Monoclinic NaLiV4O10 from first principles

The starting structure is that of LiV2O5 (Pm), with the Li on one of its sites replaced by Na.

Method
VASP relaxed the atoms and the lattice in PBE+U, with PBE PAW potentials (Li_sv, O, Na_pv, V_pv), a 520 eV cutoff, Gaussian smearing of 0.05 eV, U = 3.25 eV on V d and 5×6×2 k-points along the computed cell's own vectors. r2SCAN was run once at that geometry, with no U, from the same starting spins. The spins are collinear and spin–orbit coupling is left out, so no moment has an orbital part. An atom's moment is the part within a sphere round it, so the atoms' moments needn't add up to the cell's. In a test, such moments on V to Ni lay typically 0.2 to 0.4 μB from measured ordered moments. In a test, a search of spin orders like the one below ended with antiparallel spins for three in four known antiferromagnets, and with parallel ones for seven in eight ferromagnets.

Computing times, on virtual CPUs of a shared Intel Xeon server
Method | k-points | Work | Runs | Total CPU time
PBE+U (VASP) | 5×6×2 | 1 cell of 16 atoms, relaxed | 4 | 31 min
r2SCAN (VASP) | 5×6×2 | 1 cell of 16 atoms, fixed geometry | 1 | 22 min
A total includes any relaxation, mostly from another method's geometry, and further runs for band edges, spin states, other properties or references, whose cells and meshes can differ.

The PBE+U formation energy is against the pure elements, each relaxed by the same method but with no U on V. It includes the fitted corrections of Wang et al. (2021) that the Materials Project uses: −0.687 eV for each O and −1.700 eV for each V. In a test on known compounds, such values lay typically 0.05 eV per atom from measured enthalpies, and over 0.18 in one case of ten. It doesn't show whether the crystal is stable against other compounds.

Structure
The crystal is monoclinic, Pm (No. 6), with a = 5.030 Å, b = 3.606 Å, c = 11.539 Å, β = 92.3°. These and the sites are of the conventional cell, and the computed one has 16 atoms.

Element | Site | Position | Spin moment in PBE+U (μB) | Spin moment in r2SCAN (μB)
Li | 1b | 0.3117, 1/2, 0.8088 | 0.00 | 0.00
O | 1a | 0.5455, 0, 0.8707 | −0.09 | −0.09
O | 1b | 0.4467, 1/2, 0.3803 | −0.09 | −0.10
O | 1b | 0.4106, 1/2, 0.1200 | −0.01 | −0.03
O | 1a | 0.6060, 0, 0.6080 | −0.01 | −0.02
O | 1a | 0.9713, 0, 0.0701 | −0.01 | −0.01
O | 1b | 0.0415, 1/2, 0.5742 | −0.01 | 0.00
O | 1b | 0.0163, 1/2, 0.9274 | −0.01 | 0.00
O | 1a | 0.9897, 0, 0.4297 | 0.00 | 0.01
O | 1b | 0.9697, 1/2, 0.2444 | −0.04 | −0.07
O | 1a | 0.0462, 0, 0.7506 | −0.03 | −0.05
Na | 1a | 0.6340, 0, 0.2670 | 0.00 | 0.00
V | 1b | 0.1241, 1/2, 0.4048 | 1.01 | 0.87
V | 1b | 0.0859, 1/2, 0.1021 | 0.12 | 0.28
V | 1a | 0.8741, 0, 0.8983 | 1.02 | 0.93
V | 1a | 0.9268, 0, 0.6012 | 0.09 | 0.20

Results
Net spin moment of the 16-atom cell: PBE+U gives 2.00 μB, r2SCAN gives 2.00 μB
Formation energy: PBE+U gives −2.405 eV/atom
Volume: PBE+U gives 13.07 Å³ per atom

In PBE+U the state given has parallel spins, and a gap at the computed k-points. Its spins started with sizes of 3 μB on V. The crystal was first relaxed from a start with parallel spins, and one other pattern of signs was then tried at that geometry. The first state is the one given. The other had antiparallel spins that cancel, and lay within 1 meV per atom of V of it, above or below. So small a difference leaves the true order open. The relaxation kept the symmetry of the atoms and their starting spins. Any distortions of under 0.02 Å were then averaged out.